Computed properties of In2NSe (R-3m)

In2NSe was modelled from In2NTe (R-3m; itself made from InTe by substitution) by replacing Te by Se.

Method
The geometry is from PBE (GPAW, 850 eV cutoff) under symmetry constraints. Values from the machine-learned potential PET-OMat-S follow a separate relaxation.

Computing times, on virtual CPUs of a shared server
Method | k-points | One run
PBE (GPAW) | 11×11×11 | 3.7 min on 8 CPUs
r2SCAN (VASP) | 11×11×11 | not given
PET-OMat-S | n/a | under 1 s on 1 CPU
One run is the wall time to compute the 4-atom cell from scratch, at fixed geometry with those k-points, plus any analysis of its bands, orbitals and charges, which differs between methods.

The density of states is a broadened average over interpolated bands, and can be 20% or more from the value at the Fermi level itself. The Fermi velocity is from interpolated bands, which at times puts it 10 to 20% too low.

Structure
The crystal is trigonal (R-3m). Its primitive cell in extended XYZ format, in Å:
4
Lattice="1.8497 3.2038 0 -1.8497 3.2038 0 0 -2.1359 6.2887" pbc="T T T"
N 0 0 0
In 0 0 5.036
In 0 4.272 1.253
Se 0 2.136 3.144

Properties
Formation energy (eV/atom): PBE gives 0.120, PET-OMat-S gives 0.075
Volume per atom (Å³): PBE gives 18.63, PET-OMat-S gives 18.71
Bulk modulus (GPa): PET-OMat-S gives 87
Density of states at E_F (states/eV per atom): PBE gives 0.25
Mean Fermi velocity (10⁵ m/s): PBE gives 9.4

It has no band gap in PBE.

Stability
At 0 K, PET-OMat-S finds no imaginary vibration in a supercell of 32 atoms. In PBE it is unstable against its elements.